Relaxed structures: LaZnGeI

Biaxial strain was applied to LaZnGeI in the (0001) plane. Positive strain is tensile. Indices refer to the conventional cell of the ordered crystal (R-3m). The atoms and the rest of the lattice relaxed, so that the only stress is the imposed one.

LaZnGeI (R-3m), unstable to distortion according to a learned potential, relaxed in rev-vdW-DF2 (Quantum ESPRESSO):
{"group": "R-3m", "cell": {"a": 4.337, "c": 42.686}, "sites": [["Ge", "6c", 0, 0, 0.3716], ["I", "6c", 0, 0, 0.2064], ["La", "6c", 0, 0, 0.0769], ["Zn", "6c", 0, 0, 0.3098]]}

LaZnGeI (R-3m), +1.2% biaxial strain in the (0001) plane, relaxed in HSE06+D3 (VASP):
{"group": "R-3m", "cell": {"a": 4.396, "c": 43.05}, "sites": [["Ge", "6c", 0, 0, 0.3718], ["I", "6c", 0, 0, 0.2085], ["La", "6c", 0, 0, 0.076], ["Zn", "6c", 0, 0, 0.3106]]}

LaZnGeI (R-3m), +1.2% biaxial strain in the (0001) plane, relaxed in rev-vdW-DF2 (Quantum ESPRESSO):
{"group": "R-3m", "cell": {"a": 4.389, "c": 42.355}, "sites": [["Ge", "6c", 0, 0, 0.3719], ["I", "6c", 0, 0, 0.2066], ["La", "6c", 0, 0, 0.0769], ["Zn", "6c", 0, 0, 0.3096]]}

LaZnGeI (R-3m), +1.2% biaxial strain in the (0001) plane, relaxed in r2SCAN+D3(BJ) (VASP):
{"group": "R-3m", "cell": {"a": 4.379, "c": 42.605}, "sites": [["Ge", "6c", 0, 0, 0.3717], ["I", "6c", 0, 0, 0.207], ["La", "6c", 0, 0, 0.0766], ["Zn", "6c", 0, 0, 0.3106]]}

LaZnGeI (R-3m), +2.4% biaxial strain in the (0001) plane, relaxed in HSE06+D3 (VASP):
{"group": "R-3m", "cell": {"a": 4.448, "c": 42.72}, "sites": [["Ge", "6c", 0, 0, 0.3722], ["I", "6c", 0, 0, 0.2086], ["La", "6c", 0, 0, 0.0762], ["Zn", "6c", 0, 0, 0.3105]]}

LaZnGeI (R-3m), +2.4% biaxial strain in the (0001) plane, relaxed in rev-vdW-DF2 (Quantum ESPRESSO):
{"group": "R-3m", "cell": {"a": 4.441, "c": 42.014}, "sites": [["Ge", "6c", 0, 0, 0.3723], ["I", "6c", 0, 0, 0.2067], ["La", "6c", 0, 0, 0.077], ["Zn", "6c", 0, 0, 0.3095]]}

LaZnGeI (R-3m), +2.4% biaxial strain in the (0001) plane, relaxed in r2SCAN+D3(BJ) (VASP):
{"group": "R-3m", "cell": {"a": 4.431, "c": 42.254}, "sites": [["Ge", "6c", 0, 0, 0.372], ["I", "6c", 0, 0, 0.207], ["La", "6c", 0, 0, 0.0767], ["Zn", "6c", 0, 0, 0.3104]]}

LaZnGeI (R-3m), +3.6% biaxial strain in the (0001) plane, relaxed in HSE06+D3 (VASP):
{"group": "R-3m", "cell": {"a": 4.5, "c": 42.431}, "sites": [["Ge", "6c", 0, 0, 0.3725], ["I", "6c", 0, 0, 0.2089], ["La", "6c", 0, 0, 0.0761], ["Zn", "6c", 0, 0, 0.3105]]}

LaZnGeI (R-3m), +3.6% biaxial strain in the (0001) plane, relaxed in rev-vdW-DF2 (Quantum ESPRESSO):
{"group": "R-3m", "cell": {"a": 4.493, "c": 41.68}, "sites": [["Ge", "6c", 0, 0, 0.3727], ["I", "6c", 0, 0, 0.2069], ["La", "6c", 0, 0, 0.077], ["Zn", "6c", 0, 0, 0.3095]]}

LaZnGeI (R-3m), +3.6% biaxial strain in the (0001) plane, relaxed in r2SCAN+D3(BJ) (VASP):
{"group": "R-3m", "cell": {"a": 4.483, "c": 41.939}, "sites": [["Ge", "6c", 0, 0, 0.3724], ["I", "6c", 0, 0, 0.2072], ["La", "6c", 0, 0, 0.0768], ["Zn", "6c", 0, 0, 0.3104]]}

LaZnGeI (R-3m), +3.6% biaxial strain in the (0001) plane, other dimensions held, relaxed in HSE06+D3 (VASP):
{"group": "R-3m", "cell": {"a": 4.5, "c": 43.357}, "sites": [["Ge", "6c", 0, 0, 0.3717], ["I", "6c", 0, 0, 0.211], ["La", "6c", 0, 0, 0.0748], ["Zn", "6c", 0, 0, 0.3109]]}

LaZnGeI (R-3m), +3.6% biaxial strain in the (0001) plane, other dimensions held, relaxed in rev-vdW-DF2 (Quantum ESPRESSO):
{"group": "R-3m", "cell": {"a": 4.493, "c": 42.687}, "sites": [["Ge", "6c", 0, 0, 0.372], ["I", "6c", 0, 0, 0.209], ["La", "6c", 0, 0, 0.0757], ["Zn", "6c", 0, 0, 0.3099]]}

LaZnGeI (R-3m), +3.6% biaxial strain in the (0001) plane, other dimensions held, relaxed in r2SCAN+D3(BJ) (VASP):
{"group": "R-3m", "cell": {"a": 4.483, "c": 42.931}, "sites": [["Ge", "6c", 0, 0, 0.3716], ["I", "6c", 0, 0, 0.2094], ["La", "6c", 0, 0, 0.0753], ["Zn", "6c", 0, 0, 0.311]]}
